Relaxed structures: ZrP

Hydrostatic pressure was applied to ZrP. The atoms and the lattice relaxed at each pressure.

ZrP (Fm-3m), relaxed in LAK (VASP):
{"group": "Fm-3m", "cell": {"a": 5.333}, "sites": [["P", "4a", 0, 0, 0], ["Zr", "4b", 0, 0, 0.5]]}

ZrP (Fm-3m), relaxed in optB88-vdW (CP2K):
{"group": "Fm-3m", "cell": {"a": 5.311}, "sites": [["P", "4a", 0, 0, 0], ["Zr", "4b", 0, 0, 0.5]]}

ZrP (Fm-3m), at 2.5 GPa, relaxed in r2SCAN (VASP):
{"group": "Fm-3m", "cell": {"a": 5.26}, "sites": [["P", "4a", 0, 0, 0], ["Zr", "4b", 0, 0, 0.5]]}

ZrP (Fm-3m), at 2.5 GPa, relaxed in PBEsol (GPAW):
{"group": "Fm-3m", "cell": {"a": 5.203}, "sites": [["P", "4a", 0, 0, 0], ["Zr", "4b", 0, 0, 0.5]]}

ZrP (Fm-3m), at 2.5 GPa, relaxed in LAK (VASP):
{"group": "Fm-3m", "cell": {"a": 5.301}, "sites": [["P", "4a", 0, 0, 0], ["Zr", "4b", 0, 0, 0.5]]}

ZrP (Fm-3m), at 2.5 GPa, relaxed in optB88-vdW (CP2K):
{"group": "Fm-3m", "cell": {"a": 5.28}, "sites": [["P", "4a", 0, 0, 0], ["Zr", "4b", 0, 0, 0.5]]}

ZrP (Fm-3m), at 5 GPa, relaxed in r2SCAN (VASP):
{"group": "Fm-3m", "cell": {"a": 5.232}, "sites": [["P", "4a", 0, 0, 0], ["Zr", "4b", 0, 0, 0.5]]}

ZrP (Fm-3m), at 5 GPa, relaxed in PBEsol (GPAW):
{"group": "Fm-3m", "cell": {"a": 5.176}, "sites": [["P", "4a", 0, 0, 0], ["Zr", "4b", 0, 0, 0.5]]}

ZrP (Fm-3m), at 5 GPa, relaxed in LAK (VASP):
{"group": "Fm-3m", "cell": {"a": 5.272}, "sites": [["P", "4a", 0, 0, 0], ["Zr", "4b", 0, 0, 0.5]]}

ZrP (Fm-3m), at 5 GPa, relaxed in optB88-vdW (CP2K):
{"group": "Fm-3m", "cell": {"a": 5.251}, "sites": [["P", "4a", 0, 0, 0], ["Zr", "4b", 0, 0, 0.5]]}

ZrP (Fm-3m), at 7.5 GPa, relaxed in r2SCAN (VASP):
{"group": "Fm-3m", "cell": {"a": 5.206}, "sites": [["P", "4a", 0, 0, 0], ["Zr", "4b", 0, 0, 0.5]]}

ZrP (Fm-3m), at 7.5 GPa, relaxed in PBEsol (GPAW):
{"group": "Fm-3m", "cell": {"a": 5.151}, "sites": [["P", "4a", 0, 0, 0], ["Zr", "4b", 0, 0, 0.5]]}

ZrP (Fm-3m), at 7.5 GPa, relaxed in LDA (Quantum ESPRESSO):
{"group": "Fm-3m", "cell": {"a": 5.125}, "sites": [["P", "4a", 0, 0, 0], ["Zr", "4b", 0, 0, 0.5]]}

ZrP (Fm-3m), at 7.5 GPa, relaxed in LAK (VASP):
{"group": "Fm-3m", "cell": {"a": 5.245}, "sites": [["P", "4a", 0, 0, 0], ["Zr", "4b", 0, 0, 0.5]]}

ZrP (Fm-3m), at 7.5 GPa, relaxed in optB88-vdW (CP2K):
{"group": "Fm-3m", "cell": {"a": 5.224}, "sites": [["P", "4a", 0, 0, 0], ["Zr", "4b", 0, 0, 0.5]]}
